Relaxed structures: InCrV2O8

Biaxial strain was applied to InCrV2O8 in the (001) plane. Positive strain is tensile. Indices refer to the conventional cell of the ordered crystal (C2/m). The atoms and the rest of the lattice relaxed, so that the only stress is the imposed one.

InCrV2O8 (C2/m), -1% biaxial strain in the (001) plane, spin-polarized, relaxed in PBEsol (VASP):
{"group": "C2/m", "cell": {"a": 8.28, "b": 5.564, "c": 6.406, "beta": 90.14}, "sites": [["Cr", "2c", 0, 0, 0.5], ["In", "2a", 0, 0, 0], ["O", "4i", 0.2282, 0, 0.4616], ["O", "4i", 0.2436, 0.5, 0.9609], ["O", "8j", 0.0214, 0.2356, 0.7278], ["V", "4i", 0.1417, 0.5, 0.736]]}

InCrV2O8 (C2/m), -2% biaxial strain in the (001) plane, spin-polarized, relaxed in PBEsol (VASP):
{"group": "C2/m", "cell": {"a": 8.196, "b": 5.508, "c": 6.458, "beta": 90.04}, "sites": [["Cr", "2c", 0, 0, 0.5], ["In", "2a", 0, 0, 0], ["O", "4i", 0.23, 0, 0.4628], ["O", "4i", 0.2421, 0.5, 0.9604], ["O", "8j", 0.019, 0.235, 0.7278], ["V", "4i", 0.1409, 0.5, 0.7359]]}

InCrV2O8 (C2/m), -3% biaxial strain in the (001) plane, spin-polarized, relaxed in PBEsol (VASP):
{"group": "C2/m", "cell": {"a": 8.113, "b": 5.452, "c": 6.512, "beta": 90.08}, "sites": [["Cr", "2c", 0, 0, 0.5], ["In", "2a", 0, 0, 0], ["O", "4i", 0.2319, 0, 0.5356], ["O", "4i", 0.2406, 0.5, 0.0402], ["O", "8j", 0.0166, 0.2344, 0.2723], ["V", "4i", 0.1402, 0.5, 0.2643]]}

InCrV2O8 (C2/m), -3% biaxial strain in the (001) plane, other dimensions held, spin-polarized, relaxed in PBEsol (VASP):
{"group": "C2/m", "cell": {"a": 8.113, "b": 5.452, "c": 6.355, "beta": 90.23}, "sites": [["Cr", "2c", 0, 0, 0.5], ["In", "2a", 0, 0, 0], ["O", "4i", 0.2324, 0, 0.4684], ["O", "4i", 0.2396, 0.5, 0.9657], ["O", "8j", 0.0144, 0.2368, 0.728], ["V", "4i", 0.1398, 0.5, 0.7357]]}
